HfZrS (Imm2)

This crystal was derived from Hf2S (P63/mmc) by replacing 50% of the Hf by Zr in an ordered pattern.

We optimised the atoms and lattice with plane-wave r2SCAN in VASP, keeping the symmetry. For comparison we relaxed it with PBEsol (VASP) and the machine-learned potential PET-OMat-S.

Computing times, on virtual CPUs of a shared Intel Xeon server
Method | k-points | One run
r2SCAN (VASP) | 10×10×10 | 3.4 min on 16 CPUs
PBEsol (VASP) | 10×10×10 | 3.7 min on 8 CPUs
SCAN+rVV10 (VASP) | 10×10×10 | 6.3 min on 8 CPUs
PET-OMat-S | n/a | under 1 s on 1 CPU
One run is the wall time to compute the 12-atom cell from scratch, at fixed geometry with those k-points, plus any analysis of its bands, orbitals and charges, which differs between methods.

The formation energy's elemental references include the S8 molecule. The density of states is a broadened average over interpolated bands, and can be 20% or more from the value at the Fermi level itself. A review of the runs doubts the density of states, as the average over energy may be far from the value at the Fermi level itself, and can even change the other way.

The crystal is orthorhombic, Imm2 (No. 44), with a = 3.407 Å, b = 23.632 Å, c = 5.912 Å. Its sites are S 4d (0, 0.2494, 0.000), 2b (0, 1/2, 0.004), 2a (0, 0, 0.997); Zr 4d (0, 0.1756, 2/3), 4d (0, 0.0743, 0.333); Hf 4d (0, 0.3242, 0.666), 4d (0, 0.4258, 0.334).

At 0 K, PET-OMat-S finds no imaginary vibration in a supercell of 24 atoms.

Method | Formation energy (eV/atom) | Volume per atom (Å³) | Bulk modulus (GPa) | Density of states within 0.4 eV of E_F (states/eV per atom)
r2SCAN | −1.211 | 19.83 | n/a | 0.45
PBEsol | −1.135 | 19.27 | n/a | 0.52
PET-OMat-S | −1.053 | 19.91 | 121 | n/a

It has no band gap in r2SCAN, and the states at the Fermi level are mainly Zr d and Hf d.